Relaxed structures: BiSi2TaO8

In BiSi2TaO8, every Bi atom was replaced by As, In, Sb or La. Each began in the structure of BiSi2TaO8, and the atoms and the lattice relaxed within its symmetry.

InSi2TaO8 (I-4m2), held on the lattice of BiSi2TaO8, relaxed in PBE (VASP):
{"group": "I-4m2", "cell": {"a": 6.868, "c": 6.018}, "sites": [["In", "2a", 0, 0, 0], ["O", "8i", 0, 0.191, 0.3269], ["O", "8i", 0, 0.3279, 0.9442], ["Si", "2b", 0, 0, 0.5], ["Si", "2d", 0, 0.5, 0.75], ["Ta", "2c", 0, 0.5, 0.25]]}
